Relaxed structures: TiV4W

In TiV4W, every Ti atom was replaced by Zr, Hf or Ta. Each began in the structure of TiV4W, and the atoms and the lattice relaxed within its symmetry.

TiV4W (F-43m), relaxed in optB88-vdW (VASP):
{"group": "F-43m", "cell": {"a": 7.009}, "sites": [["Ti", "4a", 0, 0, 0], ["V", "16e", 0.1252, 0.1252, 0.6252], ["W", "4c", 0.25, 0.25, 0.25]]}

TiV4W (F-43m), relaxed in r2SCAN+SOC (our DFT code):
{"group": "F-43m", "cell": {"a": 6.996}, "sites": [["Ti", "4a", 0, 0, 0], ["V", "16e", 0.1254, 0.1254, 0.6254], ["W", "4c", 0.25, 0.25, 0.25]]}

TiV4W (F-43m), relaxed in TM (VASP):
{"group": "F-43m", "cell": {"a": 7.001}, "sites": [["Ti", "4a", 0, 0, 0], ["V", "16e", 0.1255, 0.1255, 0.6255], ["W", "4c", 0.25, 0.25, 0.25]]}

TiV4W (F-43m), relaxed in HSE03 (our DFT code):
{"group": "F-43m", "cell": {"a": 6.969}, "sites": [["Ti", "4a", 0, 0, 0], ["V", "16e", 0.1257, 0.1257, 0.6257], ["W", "4c", 0.25, 0.25, 0.25]]}

ZrV4W (F-43m), relaxed in optB88-vdW (VASP):
{"group": "F-43m", "cell": {"a": 7.147}, "sites": [["V", "16e", 0.1251, 0.1251, 0.6251], ["W", "4c", 0.25, 0.25, 0.25], ["Zr", "4a", 0, 0, 0]]}

ZrV4W (F-43m), relaxed in r2SCAN+SOC (our DFT code):
{"group": "F-43m", "cell": {"a": 7.138}, "sites": [["V", "16e", 0.1253, 0.1253, 0.6253], ["W", "4c", 0.25, 0.25, 0.25], ["Zr", "4a", 0, 0, 0]]}

ZrV4W (F-43m), relaxed in TM (VASP):
{"group": "F-43m", "cell": {"a": 7.137}, "sites": [["V", "16e", 0.1253, 0.1253, 0.6253], ["W", "4c", 0.25, 0.25, 0.25], ["Zr", "4a", 0, 0, 0]]}

ZrV4W (F-43m), relaxed in HSE03 (our DFT code):
{"group": "F-43m", "cell": {"a": 7.112}, "sites": [["V", "16e", 0.1258, 0.1258, 0.6258], ["W", "4c", 0.25, 0.25, 0.25], ["Zr", "4a", 0, 0, 0]]}

ZrV4W (F-43m), relaxed in HSE06 (our DFT code):
{"group": "F-43m", "cell": {"a": 7.107}, "sites": [["V", "16e", 0.1261, 0.1261, 0.6261], ["W", "4c", 0.25, 0.25, 0.25], ["Zr", "4a", 0, 0, 0]]}

HfV4W (F-43m), relaxed in PBEsol (our DFT code):
{"group": "F-43m", "cell": {"a": 7.062}, "sites": [["Hf", "4a", 0, 0, 0], ["V", "16e", 0.1252, 0.1252, 0.6252], ["W", "4c", 0.25, 0.25, 0.25]]}

HfV4W (F-43m), relaxed in optB88-vdW (VASP):
{"group": "F-43m", "cell": {"a": 7.121}, "sites": [["Hf", "4a", 0, 0, 0], ["V", "16e", 0.1252, 0.1252, 0.6252], ["W", "4c", 0.25, 0.25, 0.25]]}

HfV4W (F-43m), relaxed in r2SCAN+SOC (our DFT code):
{"group": "F-43m", "cell": {"a": 7.107}, "sites": [["Hf", "4a", 0, 0, 0], ["V", "16e", 0.1254, 0.1254, 0.6254], ["W", "4c", 0.25, 0.25, 0.25]]}

HfV4W (F-43m), relaxed in TM (VASP):
{"group": "F-43m", "cell": {"a": 7.107}, "sites": [["Hf", "4a", 0, 0, 0], ["V", "16e", 0.1251, 0.1251, 0.6251], ["W", "4c", 0.25, 0.25, 0.25]]}

HfV4W (F-43m), relaxed in HSE03 (our DFT code):
{"group": "F-43m", "cell": {"a": 7.092}, "sites": [["Hf", "4a", 0, 0, 0], ["V", "16e", 0.126, 0.126, 0.626], ["W", "4c", 0.25, 0.25, 0.25]]}

HfV4W (F-43m), relaxed in HSE06 (our DFT code):
{"group": "F-43m", "cell": {"a": 7.088}, "sites": [["Hf", "4a", 0, 0, 0], ["V", "16e", 0.1263, 0.1263, 0.6263], ["W", "4c", 0.25, 0.25, 0.25]]}

TaV4W (F-43m), relaxed in PBEsol (our DFT code):
{"group": "F-43m", "cell": {"a": 6.987}, "sites": [["Ta", "4a", 0, 0, 0], ["V", "16e", 0.125, 0.125, 0.625], ["W", "4c", 0.25, 0.25, 0.25]]}

TaV4W (F-43m), relaxed in optB88-vdW (VASP):
{"group": "F-43m", "cell": {"a": 7.045}, "sites": [["Ta", "4a", 0, 0, 0], ["V", "16e", 0.125, 0.125, 0.625], ["W", "4c", 0.25, 0.25, 0.25]]}

TaV4W (F-43m), relaxed in r2SCAN+SOC (our DFT code):
{"group": "F-43m", "cell": {"a": 7.027}, "sites": [["Ta", "4a", 0, 0, 0], ["V", "16e", 0.1251, 0.1251, 0.6251], ["W", "4c", 0.25, 0.25, 0.25]]}

TaV4W (F-43m), relaxed in TM (VASP):
{"group": "F-43m", "cell": {"a": 7.033}, "sites": [["Ta", "4a", 0, 0, 0], ["V", "16e", 0.125, 0.125, 0.625], ["W", "4c", 0.25, 0.25, 0.25]]}

TaV4W (F-43m), relaxed in HSE03 (our DFT code):
{"group": "F-43m", "cell": {"a": 7.006}, "sites": [["Ta", "4a", 0, 0, 0], ["V", "16e", 0.1252, 0.1252, 0.6252], ["W", "4c", 0.25, 0.25, 0.25]]}

TaV4W (F-43m), relaxed in HSE06 (our DFT code):
{"group": "F-43m", "cell": {"a": 7.002}, "sites": [["Ta", "4a", 0, 0, 0], ["V", "16e", 0.1252, 0.1252, 0.6252], ["W", "4c", 0.25, 0.25, 0.25]]}

ZrV4W (F-43m), held on the lattice of TiV4W, relaxed in r2SCAN (our DFT code):
{"group": "F-43m", "cell": {"a": 6.999}, "sites": [["V", "16e", 0.1251, 0.1251, 0.6251], ["W", "4c", 0.25, 0.25, 0.25], ["Zr", "4a", 0, 0, 0]]}

ZrV4W (F-43m), held on the lattice of TiV4W, relaxed in PBEsol (our DFT code):
{"group": "F-43m", "cell": {"a": 6.951}, "sites": [["V", "16e", 0.1249, 0.1249, 0.6249], ["W", "4c", 0.25, 0.25, 0.25], ["Zr", "4a", 0, 0, 0]]}

ZrV4W (F-43m), held on the lattice of TiV4W, relaxed in optB88-vdW (VASP):
{"group": "F-43m", "cell": {"a": 7.009}, "sites": [["V", "16e", 0.125, 0.125, 0.625], ["W", "4c", 0.25, 0.25, 0.25], ["Zr", "4a", 0, 0, 0]]}

ZrV4W (F-43m), held on the lattice of TiV4W, relaxed in r2SCAN+SOC (our DFT code):
{"group": "F-43m", "cell": {"a": 6.996}, "sites": [["V", "16e", 0.1252, 0.1252, 0.6252], ["W", "4c", 0.25, 0.25, 0.25], ["Zr", "4a", 0, 0, 0]]}

ZrV4W (F-43m), held on the lattice of TiV4W, relaxed in TM (VASP):
{"group": "F-43m", "cell": {"a": 7.001}, "sites": [["V", "16e", 0.1254, 0.1254, 0.6254], ["W", "4c", 0.25, 0.25, 0.25], ["Zr", "4a", 0, 0, 0]]}

ZrV4W (F-43m), held on the lattice of TiV4W, relaxed in HSE03 (our DFT code):
{"group": "F-43m", "cell": {"a": 6.969}, "sites": [["V", "16e", 0.1255, 0.1255, 0.6255], ["W", "4c", 0.25, 0.25, 0.25], ["Zr", "4a", 0, 0, 0]]}

ZrV4W (F-43m), held on the lattice of TiV4W, relaxed in HSE06 (our DFT code):
{"group": "F-43m", "cell": {"a": 6.963}, "sites": [["V", "16e", 0.1257, 0.1257, 0.6257], ["W", "4c", 0.25, 0.25, 0.25], ["Zr", "4a", 0, 0, 0]]}
